Relaxed structures: TeSe

Films of TeSe with (100) faces were cut to different thicknesses. Each has the bulk's composition, and bare surfaces. Indices refer to the conventional cell of the ordered crystal (C2). On the hexagonal axes of the simpler crystal in which Se and Te aren't told apart, (100) is of the type {0001}. The in-plane lattice was held at the bulk's, and all atoms relaxed.

TeSe (C2), relaxed in PBEsol (GPAW):
{"group": "C2", "cell": {"a": 13.255, "b": 4.143, "c": 7.208, "beta": 122.91}, "sites": [["Se", "2b", 0, 0.086, 0.5], ["Se", "4c", 0.1635, 0.2112, 0.295], ["Te", "2a", 0, 0.6198, 0], ["Te", "4c", 0.1678, 0.6858, 0.7994]]}

The (100) surface of TeSe (C2), 16.7 Å film, relaxed in PBEsol (GPAW):
18
Lattice="7.211 0 0 0 4.1436 0 0 0 27.8789" pbc="T T F"
Se 0.956 3.784 6.511
Te 5.024 1.477 6.883
Te 0.309 1.421 8.2
Se 3.877 3.06 8.491
Se 6.41 3.712 10.081
Te 2.816 1.383 10.293
Te 0.958 3.454 12.021
Se 4.666 1.439 12.21
Se 7.203 0.931 13.939
Te 3.597 3.115 13.939
Se 2.529 1.439 15.669
Te 6.236 3.454 15.858
Te 4.378 1.383 17.585
Se 0.784 3.712 17.798
Se 3.317 3.06 19.388
Te 6.885 1.421 19.679
Te 2.171 1.477 20.996
Se 6.238 3.784 21.368

The (100) surface of TeSe (C2), 22.3 Å film, relaxed in PBEsol (GPAW):
24
Lattice="7.211 0 0 0 4.1436 0 0 0 33.4486" pbc="T T F"
Se 0.965 3.772 6.545
Te 5.019 1.518 6.88
Te 0.3 1.401 8.228
Se 3.904 3.119 8.491
Se 6.405 3.706 10.105
Te 2.822 1.428 10.286
Te 0.994 3.481 12.033
Se 4.673 1.488 12.215
Se 0.032 0.965 13.924
Te 3.635 3.172 13.951
Se 2.63 1.489 15.741
Te 6.274 3.465 15.817
Te 4.522 1.393 17.631
Se 0.955 3.561 17.707
Te 7.161 1.1 19.497
Se 3.553 3.037 19.525
Se 6.123 3.56 21.234
Te 2.591 1.41 21.416
Te 0.763 3.5 23.163
Se 4.391 1.635 23.343
Se 6.892 1.047 24.958
Te 3.286 3.472 25.221
Te 5.777 3.59 26.568
Se 2.62 1.701 26.904
